Relaxed structures: In2GaAlSe6

Hydrostatic pressure was applied to In2GaAlSe6. The atoms and the lattice relaxed at each pressure.

In2GaAlSe6 (P-6m2), at 0.5 GPa, relaxed in PBEsol (Quantum ESPRESSO):
{"group": "P-6m2", "cell": {"a": 4.16, "c": 16.085}, "sites": [["Al", "1a", 0, 0, 0], ["Ga", "1d", "1/3", "2/3", 0.5], ["In", "2i", "2/3", "1/3", 0.2487], ["Se", "1e", "2/3", "1/3", 0], ["Se", "1f", "2/3", "1/3", 0.5], ["Se", "2g", 0, 0, 0.1598], ["Se", "2h", "1/3", "2/3", 0.3363]]}

In2GaAlSe6 (P-6m2), at 1 GPa, relaxed in PBEsol (Quantum ESPRESSO):
{"group": "P-6m2", "cell": {"a": 4.15, "c": 16.046}, "sites": [["Al", "1a", 0, 0, 0], ["Ga", "1d", "1/3", "2/3", 0.5], ["In", "2i", "2/3", "1/3", 0.2487], ["Se", "1e", "2/3", "1/3", 0], ["Se", "1f", "2/3", "1/3", 0.5], ["Se", "2g", 0, 0, 0.1598], ["Se", "2h", "1/3", "2/3", 0.3365]]}

In2GaAlSe6 (P-6m2), at 1.5 GPa, relaxed in PBEsol (Quantum ESPRESSO):
{"group": "P-6m2", "cell": {"a": 4.14, "c": 16.008}, "sites": [["Al", "1a", 0, 0, 0], ["Ga", "1d", "1/3", "2/3", 0.5], ["In", "2i", "2/3", "1/3", 0.2488], ["Se", "1e", "2/3", "1/3", 0], ["Se", "1f", "2/3", "1/3", 0.5], ["Se", "2g", 0, 0, 0.1598], ["Se", "2h", "1/3", "2/3", 0.3366]]}
